Relaxed structures: Ga8PAs7

In Ga8PAs7, one Ga atom in 16 (site 2 of 4) was replaced by Al, Si or Ge. All runs used one cell of 32 atoms, in which the atoms and the lattice relaxed.

Ga8PAs7 (R3), relaxed in r2SCAN (our DFT code):
{"group": "R3", "cell": {"a": 9.792, "c": 12.01}, "sites": [["As", "3a", 0, 0, 0.6425], ["As", "9b", 0.0252, 0.762, 0.1199], ["As", "9b", 0.0924, 0.4038, 0.5469], ["Ga", "3a", 0, 0, 0.16], ["Ga", "3a", 0, 0, 0.8432], ["Ga", "9b", 0.0444, 0.7725, 0.6154], ["Ga", "9b", 0.1108, 0.4032, 0.0511], ["P", "3a", 0, 0, 0.3543]]}

Ga8PAs7 (R3), relaxed in LDA (GPAW):
{"group": "R3", "cell": {"a": 9.694, "c": 11.889}, "sites": [["As", "3a", 0, 0, 0.6396], ["As", "9b", 0.0218, 0.7605, 0.1208], ["As", "9b", 0.0904, 0.4059, 0.546], ["Ga", "3a", 0, 0, 0.1604], ["Ga", "3a", 0, 0, 0.8425], ["Ga", "9b", 0.0454, 0.7728, 0.6152], ["Ga", "9b", 0.1106, 0.4027, 0.0514], ["P", "3a", 0, 0, 0.3572]]}

Ga8PAs7 (R3), relaxed in vdW-DF3-opt1 (Quantum ESPRESSO):
{"group": "R3", "cell": {"a": 9.793, "c": 12.015}, "sites": [["As", "3a", 0, 0, 0.6408], ["As", "9b", 0.0234, 0.7611, 0.1205], ["As", "9b", 0.0908, 0.4049, 0.5463], ["Ga", "3a", 0, 0, 0.16], ["Ga", "3a", 0, 0, 0.8431], ["Ga", "9b", 0.045, 0.7727, 0.6155], ["Ga", "9b", 0.1112, 0.404, 0.0512], ["P", "3a", 0, 0, 0.3555]]}

Ga8PAs7 (R3), relaxed in r2SCAN+D3(BJ)-ATM (our DFT code):
{"group": "R3", "cell": {"a": 9.747, "c": 11.954}, "sites": [["As", "3a", 0, 0, 0.6423], ["As", "9b", 0.025, 0.762, 0.1199], ["As", "9b", 0.0923, 0.4039, 0.5469], ["Ga", "3a", 0, 0, 0.1596], ["Ga", "3a", 0, 0, 0.8436], ["Ga", "9b", 0.0439, 0.7722, 0.6155], ["Ga", "9b", 0.1105, 0.4035, 0.051], ["P", "3a", 0, 0, 0.3545]]}

Ga8PAs7 (R3), relaxed in HSE06 (our DFT code):
{"group": "R3", "cell": {"a": 9.798, "c": 11.99}, "sites": [["As", "3a", 0, 0, 0.3598], ["As", "9b", 0.0197, 0.2616, 0.1205], ["As", "9b", 0.0947, 0.6901, 0.546], ["Ga", "3a", 0, 0, 0.1581], ["Ga", "3a", 0, 0, 0.8388], ["Ga", "9b", 0.0432, 0.2643, 0.6151], ["Ga", "9b", 0.1071, 0.7136, 0.0516], ["P", "3a", 0, 0, 0.644]]}

Ga8PAs7 (R3), relaxed in HISS (our DFT code):
{"group": "R3", "cell": {"a": 9.733, "c": 11.924}, "sites": [["As", "3a", 0, 0, 0.642], ["As", "9b", 0.0248, 0.7619, 0.1201], ["As", "9b", 0.0924, 0.404, 0.5467], ["Ga", "3a", 0, 0, 0.1606], ["Ga", "3a", 0, 0, 0.8425], ["Ga", "9b", 0.0455, 0.7731, 0.6153], ["Ga", "9b", 0.1113, 0.4026, 0.0513], ["P", "3a", 0, 0, 0.3549]]}

Al substituting for Ga (site 2 of 4) in Ga8PAs7 (R3), 1 in 16, relaxed in r2SCAN (our DFT code):
{"group": "R3", "cell": {"a": 9.794, "c": 24.015}, "sites": [["Al", "3a", 0, 0, 0.4215], ["As", "3a", 0, 0, 0.3213], ["As", "3a", 0, 0, 0.8213], ["As", "9b", 0.0217, 0.7593, 0.4401], ["As", "9b", 0.0218, 0.7588, 0.9401], ["As", "9b", 0.0953, 0.4032, 0.2266], ["As", "9b", 0.0953, 0.4035, 0.7265], ["Ga", "3a", 0, 0, 0.0798], ["Ga", "3a", 0, 0, 0.5802], ["Ga", "3a", 0, 0, 0.9217], ["Ga", "9b", 0.0407, 0.7774, 0.1922], ["Ga", "9b", 0.0408, 0.7774, 0.6925], ["Ga", "9b", 0.1058, 0.3948, 0.4743], ["Ga", "9b", 0.1063, 0.3949, 0.9743], ["P", "3a", 0, 0, 0.1769], ["P", "3a", 0, 0, 0.6774]]}

Al substituting for Ga (site 2 of 4) in Ga8PAs7 (R3), 1 in 16, relaxed in PBEsol (our DFT code):
{"group": "R3", "cell": {"a": 9.746, "c": 23.893}, "sites": [["Al", "3a", 0, 0, 0.5783], ["As", "3a", 0, 0, 0.1798], ["As", "3a", 0, 0, 0.6796], ["As", "9b", 0.0225, 0.2618, 0.9398], ["As", "9b", 0.0232, 0.2623, 0.4397], ["As", "9b", 0.0903, 0.6849, 0.2269], ["As", "9b", 0.0903, 0.6849, 0.7269], ["Ga", "3a", 0, 0, 0.0784], ["Ga", "3a", 0, 0, 0.4198], ["Ga", "3a", 0, 0, 0.9201], ["Ga", "9b", 0.0452, 0.2724, 0.1924], ["Ga", "9b", 0.0456, 0.2722, 0.6923], ["Ga", "9b", 0.1111, 0.707, 0.4744], ["Ga", "9b", 0.1114, 0.7076, 0.9742], ["P", "3a", 0, 0, 0.3218], ["P", "3a", 0, 0, 0.8222]]}

Al substituting for Ga (site 2 of 4) in Ga8PAs7 (R3), 1 in 16, relaxed in LDA (GPAW):
{"group": "R3", "cell": {"a": 9.697, "c": 23.768}, "sites": [["Al", "3a", 0, 0, 0.5786], ["As", "3a", 0, 0, 0.1801], ["As", "3a", 0, 0, 0.6798], ["As", "9b", 0.0218, 0.2614, 0.9398], ["As", "9b", 0.0223, 0.2618, 0.4396], ["As", "9b", 0.0901, 0.6842, 0.727], ["As", "9b", 0.0907, 0.6843, 0.227], ["Ga", "3a", 0, 0, 0.0786], ["Ga", "3a", 0, 0, 0.4197], ["Ga", "3a", 0, 0, 0.9201], ["Ga", "9b", 0.0452, 0.2725, 0.1924], ["Ga", "9b", 0.0458, 0.2723, 0.6924], ["Ga", "9b", 0.1105, 0.7074, 0.4744], ["Ga", "9b", 0.1106, 0.7078, 0.9741], ["P", "3a", 0, 0, 0.3212], ["P", "3a", 0, 0, 0.8217]]}

Al substituting for Ga (site 2 of 4) in Ga8PAs7 (R3), 1 in 16, relaxed in r2SCAN+D3(BJ)-ATM (our DFT code):
{"group": "R3", "cell": {"a": 9.749, "c": 23.901}, "sites": [["Al", "3a", 0, 0, 0.5783], ["As", "3a", 0, 0, 0.1788], ["As", "3a", 0, 0, 0.6788], ["As", "9b", 0.025, 0.2631, 0.9402], ["As", "9b", 0.0253, 0.2633, 0.44], ["As", "9b", 0.092, 0.6882, 0.7266], ["As", "9b", 0.0925, 0.6881, 0.2265], ["Ga", "3a", 0, 0, 0.0781], ["Ga", "3a", 0, 0, 0.42], ["Ga", "3a", 0, 0, 0.9204], ["Ga", "9b", 0.0438, 0.2716, 0.1923], ["Ga", "9b", 0.0442, 0.2715, 0.6923], ["Ga", "9b", 0.1104, 0.7067, 0.4746], ["Ga", "9b", 0.1105, 0.7069, 0.9743], ["P", "3a", 0, 0, 0.3225], ["P", "3a", 0, 0, 0.823]]}

Al substituting for Ga (site 2 of 4) in Ga8PAs7 (R3), 1 in 16, relaxed in HSE06 (our DFT code):
{"group": "R3", "cell": {"a": 9.796, "c": 23.988}, "sites": [["Al", "3a", 0, 0, 0.579], ["As", "3a", 0, 0, 0.1797], ["As", "3a", 0, 0, 0.6794], ["As", "9b", 0.0235, 0.2622, 0.9398], ["As", "9b", 0.0235, 0.2624, 0.4397], ["As", "9b", 0.0912, 0.6863, 0.7269], ["As", "9b", 0.0916, 0.6859, 0.2269], ["Ga", "3a", 0, 0, 0.0791], ["Ga", "3a", 0, 0, 0.4193], ["Ga", "3a", 0, 0, 0.9196], ["Ga", "9b", 0.0469, 0.2732, 0.1925], ["Ga", "9b", 0.0469, 0.2728, 0.6924], ["Ga", "9b", 0.1118, 0.7094, 0.974], ["Ga", "9b", 0.112, 0.7094, 0.4743], ["P", "3a", 0, 0, 0.3219], ["P", "3a", 0, 0, 0.8223]]}

Al substituting for Ga (site 2 of 4) in Ga8PAs7 (R3), 1 in 16, relaxed in HISS (our DFT code):
{"group": "R3", "cell": {"a": 9.732, "c": 23.857}, "sites": [["Al", "3a", 0, 0, 0.5787], ["As", "3a", 0, 0, 0.1787], ["As", "3a", 0, 0, 0.6788], ["As", "9b", 0.0251, 0.2632, 0.9401], ["As", "9b", 0.0255, 0.2634, 0.44], ["As", "9b", 0.0923, 0.6884, 0.2266], ["As", "9b", 0.0925, 0.6888, 0.7266], ["Ga", "3a", 0, 0, 0.0786], ["Ga", "3a", 0, 0, 0.4197], ["Ga", "3a", 0, 0, 0.9201], ["Ga", "9b", 0.0449, 0.2721, 0.1923], ["Ga", "9b", 0.0449, 0.2718, 0.6922], ["Ga", "9b", 0.1107, 0.7076, 0.4745], ["Ga", "9b", 0.111, 0.7081, 0.9743], ["P", "3a", 0, 0, 0.3226], ["P", "3a", 0, 0, 0.823]]}

Si substituting for Ga (site 2 of 4) in Ga8PAs7 (R3), 1 in 16, relaxed in r2SCAN (our DFT code):
{"group": "R3", "cell": {"a": 9.812, "c": 23.926}, "sites": [["As", "3a", 0, 0, 0.1803], ["As", "3a", 0, 0, 0.672], ["As", "9b", 0.0255, 0.2641, 0.4397], ["As", "9b", 0.0263, 0.2624, 0.9396], ["As", "9b", 0.093, 0.6887, 0.7273], ["As", "9b", 0.0931, 0.6877, 0.2282], ["Ga", "3a", 0, 0, 0.0796], ["Ga", "3a", 0, 0, 0.4221], ["Ga", "3a", 0, 0, 0.9193], ["Ga", "9b", 0.045, 0.2726, 0.1924], ["Ga", "9b", 0.0464, 0.273, 0.6912], ["Ga", "9b", 0.1108, 0.7082, 0.4747], ["Ga", "9b", 0.1135, 0.7087, 0.9761], ["P", "3a", 0, 0, 0.3244], ["P", "3a", 0, 0, 0.8215], ["Si", "3a", 0, 0, 0.573]]}

Si substituting for Ga (site 2 of 4) in Ga8PAs7 (R3), 1 in 16, relaxed in PBEsol (our DFT code):
{"group": "R3", "cell": {"a": 9.759, "c": 23.827}, "sites": [["As", "3a", 0, 0, 0.1822], ["As", "3a", 0, 0, 0.6729], ["As", "9b", 0.022, 0.2624, 0.4391], ["As", "9b", 0.0241, 0.2612, 0.9391], ["As", "9b", 0.0913, 0.6853, 0.7278], ["As", "9b", 0.0914, 0.6832, 0.2286], ["Ga", "3a", 0, 0, 0.0804], ["Ga", "3a", 0, 0, 0.422], ["Ga", "3a", 0, 0, 0.9188], ["Ga", "9b", 0.0465, 0.2735, 0.1925], ["Ga", "9b", 0.0474, 0.2735, 0.6911], ["Ga", "9b", 0.1118, 0.709, 0.4745], ["Ga", "9b", 0.1133, 0.7082, 0.9761], ["P", "3a", 0, 0, 0.3236], ["P", "3a", 0, 0, 0.8203], ["Si", "3a", 0, 0, 0.5732]]}

Si substituting for Ga (site 2 of 4) in Ga8PAs7 (R3), 1 in 16, relaxed in LDA (GPAW):
{"group": "R3", "cell": {"a": 9.712, "c": 23.702}, "sites": [["As", "3a", 0, 0, 0.1824], ["As", "3a", 0, 0, 0.6731], ["As", "9b", 0.0211, 0.262, 0.439], ["As", "9b", 0.0232, 0.2607, 0.9391], ["As", "9b", 0.0911, 0.6846, 0.7279], ["As", "9b", 0.0916, 0.6828, 0.2287], ["Ga", "3a", 0, 0, 0.0805], ["Ga", "3a", 0, 0, 0.422], ["Ga", "3a", 0, 0, 0.9188], ["Ga", "9b", 0.0464, 0.2734, 0.1925], ["Ga", "9b", 0.0476, 0.2735, 0.6913], ["Ga", "9b", 0.1113, 0.7096, 0.4745], ["Ga", "9b", 0.1126, 0.7086, 0.976], ["P", "3a", 0, 0, 0.323], ["P", "3a", 0, 0, 0.8198], ["Si", "3a", 0, 0, 0.5734]]}

Si substituting for Ga (site 2 of 4) in Ga8PAs7 (R3), 1 in 16, relaxed in vdW-DF3-opt1 (Quantum ESPRESSO):
{"group": "R3", "cell": {"a": 9.811, "c": 23.983}, "sites": [["As", "3a", 0, 0, 0.1816], ["As", "3a", 0, 0, 0.6737], ["As", "9b", 0.0222, 0.2624, 0.4392], ["As", "9b", 0.0246, 0.2617, 0.9392], ["As", "9b", 0.0915, 0.6858, 0.7276], ["As", "9b", 0.0915, 0.6837, 0.2285], ["Ga", "3a", 0, 0, 0.0801], ["Ga", "3a", 0, 0, 0.4215], ["Ga", "3a", 0, 0, 0.9191], ["Ga", "9b", 0.0464, 0.2733, 0.1924], ["Ga", "9b", 0.047, 0.2737, 0.6912], ["Ga", "9b", 0.1121, 0.709, 0.4744], ["Ga", "9b", 0.1131, 0.7079, 0.976], ["P", "3a", 0, 0, 0.3236], ["P", "3a", 0, 0, 0.8208], ["Si", "3a", 0, 0, 0.5743]]}

Si substituting for Ga (site 2 of 4) in Ga8PAs7 (R3), 1 in 16, relaxed in r2SCAN+D3(BJ)-ATM (our DFT code):
{"group": "R3", "cell": {"a": 9.769, "c": 23.796}, "sites": [["As", "3a", 0, 0, 0.1807], ["As", "3a", 0, 0, 0.6714], ["As", "9b", 0.0258, 0.2644, 0.4396], ["As", "9b", 0.0265, 0.2626, 0.9396], ["As", "9b", 0.0929, 0.6877, 0.2283], ["As", "9b", 0.0932, 0.6888, 0.7273], ["Ga", "3a", 0, 0, 0.0796], ["Ga", "3a", 0, 0, 0.4229], ["Ga", "3a", 0, 0, 0.9195], ["Ga", "9b", 0.0445, 0.2724, 0.1923], ["Ga", "9b", 0.0459, 0.2724, 0.691], ["Ga", "9b", 0.1104, 0.7072, 0.4748], ["Ga", "9b", 0.1133, 0.7081, 0.9763], ["P", "3a", 0, 0, 0.3248], ["P", "3a", 0, 0, 0.8213], ["Si", "3a", 0, 0, 0.5719]]}

Si substituting for Ga (site 2 of 4) in Ga8PAs7 (R3), 1 in 16, relaxed in HSE06 (our DFT code):
{"group": "R3", "cell": {"a": 9.814, "c": 23.921}, "sites": [["As", "3a", 0, 0, 0.1809], ["As", "3a", 0, 0, 0.6714], ["As", "9b", 0.0243, 0.2638, 0.4394], ["As", "9b", 0.0263, 0.2625, 0.9394], ["As", "9b", 0.0923, 0.6875, 0.7276], ["As", "9b", 0.0934, 0.6869, 0.2285], ["Ga", "3a", 0, 0, 0.0799], ["Ga", "3a", 0, 0, 0.4227], ["Ga", "3a", 0, 0, 0.919], ["Ga", "9b", 0.0456, 0.2731, 0.1924], ["Ga", "9b", 0.0476, 0.273, 0.6909], ["Ga", "9b", 0.1114, 0.7092, 0.4748], ["Ga", "9b", 0.1139, 0.7087, 0.9763], ["P", "3a", 0, 0, 0.3246], ["P", "3a", 0, 0, 0.821], ["Si", "3a", 0, 0, 0.5724]]}

Ge substituting for Ga (site 2 of 4) in Ga8PAs7 (R3), 1 in 16, spin-polarized, relaxed in r2SCAN (our DFT code):
{"group": "R3", "cell": {"a": 9.842, "c": 23.893}, "sites": [["As", "3a", 0, 0, 0.1801], ["As", "3a", 0, 0, 0.6724], ["As", "9b", 0.0233, 0.2621, 0.9398], ["As", "9b", 0.028, 0.2652, 0.4403], ["As", "9b", 0.0847, 0.6899, 0.228], ["As", "9b", 0.0936, 0.6892, 0.727], ["Ga", "3a", 0, 0, 0.0793], ["Ga", "3a", 0, 0, 0.4226], ["Ga", "3a", 0, 0, 0.9195], ["Ga", "9b", 0.0446, 0.2716, 0.1923], ["Ga", "9b", 0.0461, 0.271, 0.6915], ["Ga", "9b", 0.11, 0.7053, 0.4747], ["Ga", "9b", 0.1174, 0.7131, 0.9763], ["Ge", "3a", 0, 0, 0.5697], ["P", "3a", 0, 0, 0.3249], ["P", "3a", 0, 0, 0.8215]]}

Ge substituting for Ga (site 2 of 4) in Ga8PAs7 (R3), 1 in 16, spin-polarized, relaxed in PBEsol (our DFT code):
{"group": "R3", "cell": {"a": 9.79, "c": 23.808}, "sites": [["As", "3a", 0, 0, 0.1819], ["As", "3a", 0, 0, 0.6742], ["As", "9b", 0.0201, 0.2603, 0.939], ["As", "9b", 0.025, 0.2634, 0.4397], ["As", "9b", 0.0828, 0.6848, 0.2285], ["As", "9b", 0.092, 0.6856, 0.7275], ["Ga", "3a", 0, 0, 0.0802], ["Ga", "3a", 0, 0, 0.422], ["Ga", "3a", 0, 0, 0.9189], ["Ga", "9b", 0.0469, 0.2729, 0.1923], ["Ga", "9b", 0.0471, 0.272, 0.6916], ["Ga", "9b", 0.1107, 0.7058, 0.4745], ["Ga", "9b", 0.118, 0.7138, 0.9763], ["Ge", "3a", 0, 0, 0.5707], ["P", "3a", 0, 0, 0.3237], ["P", "3a", 0, 0, 0.8201]]}

Ge substituting for Ga (site 2 of 4) in Ga8PAs7 (R3), 1 in 16, spin-polarized, relaxed in LDA (GPAW):
{"group": "R3", "cell": {"a": 9.741, "c": 23.681}, "sites": [["As", "3a", 0, 0, 0.1823], ["As", "3a", 0, 0, 0.6743], ["As", "9b", 0.0192, 0.2597, 0.9389], ["As", "9b", 0.0239, 0.2628, 0.4396], ["As", "9b", 0.0833, 0.684, 0.2287], ["As", "9b", 0.092, 0.6849, 0.7276], ["Ga", "3a", 0, 0, 0.0804], ["Ga", "3a", 0, 0, 0.422], ["Ga", "3a", 0, 0, 0.9188], ["Ga", "9b", 0.0471, 0.273, 0.1924], ["Ga", "9b", 0.0473, 0.2721, 0.6917], ["Ga", "9b", 0.1102, 0.7065, 0.4745], ["Ga", "9b", 0.1173, 0.7142, 0.9762], ["Ge", "3a", 0, 0, 0.5709], ["P", "3a", 0, 0, 0.3232], ["P", "3a", 0, 0, 0.8195]]}

Ge substituting for Ga (site 2 of 4) in Ga8PAs7 (R3), 1 in 16, spin-polarized, relaxed in r2SCAN+D3(BJ)-ATM (our DFT code):
{"group": "R3", "cell": {"a": 9.797, "c": 23.773}, "sites": [["As", "3a", 0, 0, 0.1803], ["As", "3a", 0, 0, 0.6722], ["As", "9b", 0.023, 0.2618, 0.9397], ["As", "9b", 0.0279, 0.2652, 0.4403], ["As", "9b", 0.0845, 0.6897, 0.228], ["As", "9b", 0.0936, 0.6888, 0.7271], ["Ga", "3a", 0, 0, 0.0792], ["Ga", "3a", 0, 0, 0.4231], ["Ga", "3a", 0, 0, 0.9196], ["Ga", "9b", 0.0442, 0.2714, 0.1923], ["Ga", "9b", 0.0458, 0.2706, 0.6915], ["Ga", "9b", 0.1096, 0.7047, 0.4748], ["Ga", "9b", 0.1173, 0.7128, 0.9764], ["Ge", "3a", 0, 0, 0.5691], ["P", "3a", 0, 0, 0.325], ["P", "3a", 0, 0, 0.8212]]}
